Monoclinic K2CuF2Br2 from first principles

K2CuF2Br2 was modelled from K2CoF2Br2 (C2/m) by replacing Co by Cu.

Our DFT code relaxed the cell in HSE06, with our DFT code's soft PAW datasets, plane waves to 420 eV, Gaussian smearing of 0.02 eV, and energies, forces and stresses corrected to twice the k-points along each axis by r2SCAN's change. That geometry also served for G0W0@r2SCAN (VASP). A copy was also relaxed with r2SCAN (our DFT code).

Computing times, on virtual CPUs of a shared AMD EPYC server
Method | k-points | One run
HSE06 (our DFT code) | 4×4×4 | 2 min on 2 CPUs
r2SCAN (our DFT code) | 7×7×7 | 2.4 min on 1 CPU
r2SCAN+rVV10 (our DFT code) | 7×7×7 | 57 s on 2 CPUs
HISS (our DFT code) | 4×4×4 | 83 s on 2 CPUs
G0W0@r2SCAN (VASP) | 4×4×4 | not given
PBEsol+DMFT (w2dynamics) | 10×10×10 | not given
One run is the wall time to compute the 7-atom cell from scratch, at fixed geometry with those k-points, plus any analysis of its bands, orbitals and charges, which differs between methods. Semilocal runs correct the energies, forces and stresses of HSE06 (our DFT code) and HISS (our DFT code) for a coarse k-mesh, and a single run's time leaves them out. DMFT's k-points and times are for primitive cells, which can have fewer atoms, and one run covers its bands and all the iterations of its loop.

A machine-learned potential finds that this structure, once disturbed, distorts and gains at least 15 meV per atom. The G0W0@r2SCAN gap is rough, as its basis and k-mesh aren't fully converged. The formation energy's elemental references include the Br2 molecule. The HSE06 k-mesh is coarse, which can put its gap about 0.05 eV off. Bulk K2CuF2Br2 was computed with parallel spins. At its relaxed geometry under PBEsol, the lower of two antiparallel starts ends within 15 meV per magnetic atom, so the true order is left open. That test may not hold for HSE06, which finds much larger moments.

Monoclinic, C2/m (No. 12), with a = 12.476 Å, b = 4.047 Å, c = 7.505 Å, β = 121.0°
F 4i (0.1646, 0, 0.069)
K 4i (0.1887, 0, 0.733)
Cu 2a (0, 0, 0)
Br 4i (0.5487, 0, 0.286)

At 0 K, HSE06 finds it unstable, with imaginary vibration at the zone centre (down to 53i cm⁻¹).

Band gap (eV): HSE06 gives 2.61, G0W0@r2SCAN gives 3.62, r2SCAN gives 0.85
Formation energy (eV/atom): HSE06 gives −1.913, r2SCAN gives −1.999
Spin moment per atom (μB): HSE06 gives 0.14, r2SCAN gives 0.14
Volume per atom (Å³): HSE06 gives 23.20, r2SCAN gives 22.47

Dynamical mean-field theory (PBEsol+DMFT in w2dynamics; U = 9.4 eV and J = 0.98 eV on Cu d; a static U of 3 eV on Br p and 12 eV on F p) describes the paramagnet at 600 K. Such results depend on U and J, and a gap is typically 0.6 eV off. The paramagnet is an insulator, whose states are 20% Cu d just below the gap and 83% just above. It has a gap of about 3.4 eV and unscreened d moments of up to 0.9 μB.